Relaxed structures: RuNiGaAl

Biaxial strain was applied to RuNiGaAl in the (001) plane. Positive strain is tensile. The atoms and the rest of the lattice relaxed, so that the only stress is the imposed one.

RuNiGaAl (P4mm), -1% biaxial strain in the (001) plane, relaxed in PBEsol (Quantum ESPRESSO):
{"group": "P4mm", "cell": {"a": 2.957, "c": 5.705}, "sites": [["Al", "1b", 0.5, 0.5, 0.7522], ["Ga", "1b", 0.5, 0.5, 0.2448], ["Ni", "1a", 0, 0, 0.0022], ["Ru", "1a", 0, 0, 0.5008]]}

RuNiGaAl (P4mm), -2% biaxial strain in the (001) plane, relaxed in PBEsol (Quantum ESPRESSO):
{"group": "P4mm", "cell": {"a": 2.927, "c": 5.762}, "sites": [["Al", "1b", 0.5, 0.5, 0.7532], ["Ga", "1b", 0.5, 0.5, 0.2439], ["Ni", "1a", 0, 0, 0.0019], ["Ru", "1a", 0, 0, 0.5011]]}

RuNiGaAl (P4mm), -3% biaxial strain in the (001) plane, relaxed in PBEsol (Quantum ESPRESSO):
{"group": "P4mm", "cell": {"a": 2.897, "c": 5.824}, "sites": [["Al", "1b", 0.5, 0.5, 0.7541], ["Ga", "1b", 0.5, 0.5, 0.243], ["Ni", "1a", 0, 0, 0.0015], ["Ru", "1a", 0, 0, 0.5014]]}

RuNiGaAl (P4mm), -3% biaxial strain in the (001) plane, other dimensions held, relaxed in PBEsol (Quantum ESPRESSO):
{"group": "P4mm", "cell": {"a": 2.897, "c": 5.653}, "sites": [["Al", "1b", 0.5, 0.5, 0.7547], ["Ga", "1b", 0.5, 0.5, 0.2423], ["Ni", "1a", 0, 0, 0.0017], ["Ru", "1a", 0, 0, 0.5013]]}
